Relaxed structures: ZrPtS2Se2

The amount of Cl in a sheet of ZrPtS2Se2 was varied, by putting it in place of one Se atom (next to 1 Pt and 2 Zr) in cells of 36, 24 and 12 atoms. In each cell the atoms and the in-plane lattice relaxed.

A sheet of ZrPtS2Se2, relaxed in r2SCAN (VASP):
6
Lattice="3.6753 0 0 0 6.104 0 0 0 16.2706" pbc="T T F"
Se 0 4.066 6.547
Se 1.838 0.844 6.841
Pt 0 5.991 8.242
Zr 1.838 3.266 8.302
S 0 1.932 9.536
S 1.838 5.265 9.735

A sheet of ZrPtS2Se2, relaxed in PBEsol (GPAW):
6
Lattice="3.6348 0 0 0 5.9754 0 0 0 16.2706" pbc="T T F"
Se 0 3.967 6.508
Se 1.817 0.822 6.861
Zr 1.817 3.235 8.279
Pt 0 5.829 8.26
S 0 1.899 9.52
S 1.817 5.161 9.775

A sheet of ZrPtS2Se2, relaxed in WC (Quantum ESPRESSO):
6
Lattice="3.6426 0 0 0 5.9873 0 0 0 16.2706" pbc="T T F"
Se 0 3.976 6.506
Se 1.821 0.823 6.86
Zr 1.821 3.241 8.279
Pt 0 5.841 8.26
S 0 1.903 9.522
S 1.821 5.171 9.776

A sheet of ZrPtS2Se2, relaxed in SCAN (GPAW):
6
Lattice="3.6587 0 0 0 6.0812 0 0 0 16.2706" pbc="T T F"
Se 0 4.059 6.554
Se 1.829 0.829 6.849
Pt 0 5.968 8.235
Zr 1.829 3.257 8.307
S 0 1.923 9.53
S 1.829 5.248 9.73

Cl substituting for Se (next to 1 Pt and 2 Zr) in a sheet of ZrPtS2Se2, 8.33% Cl, spin-polarized, relaxed in r2SCAN (VASP):
36
Lattice="0 -12.0381 0 10.9893 6.0191 0 0 0 16.2706" pbc="T T F"
Cl 0 -8.609 6.113
Se 3.731 -7.952 6.453
Se 7.258 -1.933 6.453
Se 0 -2.119 6.635
Se 3.615 -2.05 6.6
Se 7.374 3.969 6.6
Se 5.499 -5.161 6.836
Se 9.139 -5.19 6.79
Se 1.85 0.829 6.79
Se 5.491 0.858 6.836
Se 1.734 -5.314 6.94
Se 9.255 0.705 6.94
Zr 1.755 -8.673 8.042
Zr 9.234 -2.654 8.042
Pt 7.347 -6.095 8.242
Pt 0 -0.082 8.203
Pt 3.642 -0.076 8.242
Zr 5.482 -8.796 8.311
Pt 3.681 -6.14 8.276
Zr 5.507 -2.777 8.311
Pt 7.308 -0.121 8.276
Zr 1.808 -2.871 8.449
Zr 9.181 3.148 8.449
Pt 0 -6.155 8.504
S 0 -10.02 9.359
S 3.524 -10.01 9.44
S 7.465 -3.991 9.44
S 3.721 -4.12 9.62
S 7.269 1.899 9.62
S 9.172 -6.777 9.721
S 1.817 -0.758 9.721
S 1.882 -6.941 9.794
S 5.535 -6.811 9.76
S 9.107 -0.922 9.794
S 5.454 -0.792 9.76
S 0 -3.897 9.854

Cl substituting for Se (next to 1 Pt and 2 Zr) in a sheet of ZrPtS2Se2, 8.33% Cl, spin-polarized, relaxed in PBEsol (GPAW):
36
Lattice="0 -11.7092 0 10.8882 5.8546 0 0 0 16.2706" pbc="T T F"
Cl 0 -8.407 6.053
Se 3.746 -7.736 6.416
Se 7.142 -1.882 6.416
Se 0 -2.118 6.604
Se 3.562 -2.028 6.573
Se 7.326 3.827 6.573
Se 5.465 -5.02 6.846
Se 9.059 -5.046 6.793
Se 1.829 0.809 6.793
Se 5.423 0.835 6.846
Se 1.711 -5.233 6.95
Se 9.178 0.621 6.95
Zr 1.727 -8.364 7.978
Zr 9.161 -2.509 7.978
Pt 0 -0.118 8.204
Zr 5.444 -8.525 8.307
Pt 3.666 -5.996 8.297
Pt 7.29 -5.958 8.255
Zr 5.444 -2.67 8.307
Pt 3.598 -0.104 8.255
Pt 7.223 -0.142 8.297
Zr 1.78 -2.794 8.443
Zr 9.108 3.06 8.443
Pt 0 -5.962 8.581
S 0 -9.716 9.306
S 3.465 -9.704 9.412
S 7.424 -3.849 9.412
S 3.686 -3.993 9.639
S 7.202 1.861 9.639
S 9.095 -6.58 9.749
S 1.793 -0.726 9.749
S 1.886 -6.763 9.831
S 5.498 -6.595 9.801
S 9.002 -0.909 9.831
S 5.39 -0.741 9.801
S 0 -3.774 9.891

Cl substituting for Se (next to 1 Pt and 2 Zr) in a sheet of ZrPtS2Se2, 12.5% Cl, relaxed in r2SCAN (VASP):
24
Lattice="7.3472 5.906 0 -7.3472 5.906 0 0 0 16.2706" pbc="T T F"
Cl 0 3.39 6.112
Se -3.854 3.949 6.587
Se 3.854 3.949 6.587
Se 0 9.693 6.738
Se -1.704 6.547 6.805
Se 1.704 6.547 6.805
Se -5.466 6.781 6.781
Se 5.466 6.781 6.781
Zr -1.75 3.401 8.046
Zr 1.75 3.401 8.046
Pt 0 11.784 8.174
Pt -3.671 5.891 8.251
Pt 3.671 5.891 8.251
Pt 0 5.982 8.545
Zr -1.821 8.627 8.488
Zr 1.821 8.627 8.488
S 0 2.063 9.356
S -5.52 5.081 9.545
S 5.52 5.081 9.545
S -3.945 7.92 9.589
S 3.945 7.92 9.589
S -1.873 5.126 9.811
S 1.873 5.126 9.811
S 0 8.091 10.081

Cl substituting for Se (next to 1 Pt and 2 Zr) in a sheet of ZrPtS2Se2, 12.5% Cl, relaxed in PBEsol (GPAW):
24
Lattice="7.3062 5.7287 0 -7.3062 5.7287 0 0 0 16.2706" pbc="T T F"
Cl 0 3.261 6.044
Se -3.916 3.808 6.583
Se 3.916 3.808 6.583
Se -1.669 6.241 6.824
Se 1.669 6.241 6.824
Se -5.436 6.594 6.775
Se 5.436 6.594 6.775
Se 0 9.34 6.755
Zr -1.73 3.383 7.966
Zr 1.73 3.383 7.966
Pt 0 11.429 8.167
Pt -3.66 5.718 8.269
Pt 3.66 5.718 8.269
Zr -1.818 8.306 8.509
Zr 1.818 8.306 8.509
Pt 0 5.851 8.625
S 0 2.068 9.301
S -5.503 4.934 9.549
S 5.503 4.934 9.549
S -3.984 7.739 9.577
S 3.984 7.739 9.577
S -1.891 4.975 9.844
S 1.891 4.975 9.844
S 0 7.872 10.127

Cl substituting for Se (next to 1 Pt and 2 Zr) in a sheet of ZrPtS2Se2, 25% Cl, relaxed in r2SCAN (VASP):
12
Lattice="-3.6386 6.0147 0 -3.6386 -6.0147 0 0 0 16.2706" pbc="T T F"
Cl -3.639 -2.567 6.293
Se -3.639 4.077 6.452
Se -5.352 0.772 6.928
Se -1.926 0.772 6.928
Zr -5.434 -2.701 8.189
Zr -1.844 -2.701 8.189
Pt -3.639 5.91 8.274
Pt -3.639 -0.074 8.483
S -3.639 -4.04 9.484
S -3.639 2.226 9.564
S -5.486 -0.838 9.81
S -1.792 -0.838 9.81

Cl substituting for Se (next to 1 Pt and 2 Zr) in a sheet of ZrPtS2Se2, 25% Cl, relaxed in PBEsol (GPAW):
12
Lattice="-3.6015 5.8577 0 -3.6015 -5.8577 0 0 0 16.2706" pbc="T T F"
Cl -3.601 -2.58 6.253
Se -3.601 3.972 6.414
Se -5.274 0.731 6.941
Se -1.929 0.731 6.941
Zr -5.361 -2.585 8.156
Zr -1.842 -2.585 8.156
Pt -3.601 5.737 8.289
Pt -3.601 -0.099 8.532
S -3.601 -3.909 9.483
S -3.601 2.202 9.539
S -5.453 -0.808 9.852
S -1.75 -0.808 9.852

Cl substituting for Se (next to 1 Pt and 2 Zr) in a sheet of ZrPtS2Se2, 25% Cl, relaxed in WC (Quantum ESPRESSO):
12
Lattice="-3.6083 5.8769 0 -3.6083 -5.8769 0 0 0 16.2706" pbc="T T F"
Cl -3.608 -2.586 6.252
Se -3.608 3.988 6.414
Se -5.287 0.736 6.94
Se -1.93 0.736 6.94
Zr -5.372 -2.595 8.158
Zr -1.845 -2.595 8.158
Pt -3.608 5.756 8.288
Pt -3.608 -0.101 8.526
S -3.608 -3.924 9.485
S -3.608 2.206 9.541
S -5.461 -0.81 9.852
S -1.755 -0.81 9.852

Cl substituting for Se (next to 1 Pt and 2 Zr) in a sheet of ZrPtS2Se2, 25% Cl, relaxed in SCAN (GPAW):
12
Lattice="-3.6191 5.9726 0 -3.6191 -5.9726 0 0 0 16.2706" pbc="T T F"
Cl -3.619 -2.594 6.265
Se -3.619 4.065 6.452
Se -5.317 0.75 6.946
Se -1.921 0.75 6.946
Zr -5.395 -2.663 8.179
Zr -1.843 -2.663 8.179
Pt -3.619 5.869 8.278
Pt -3.619 -0.072 8.496
S -3.619 -4.004 9.481
S -3.619 2.213 9.547
S -5.461 -0.825 9.819
S -1.777 -0.825 9.819
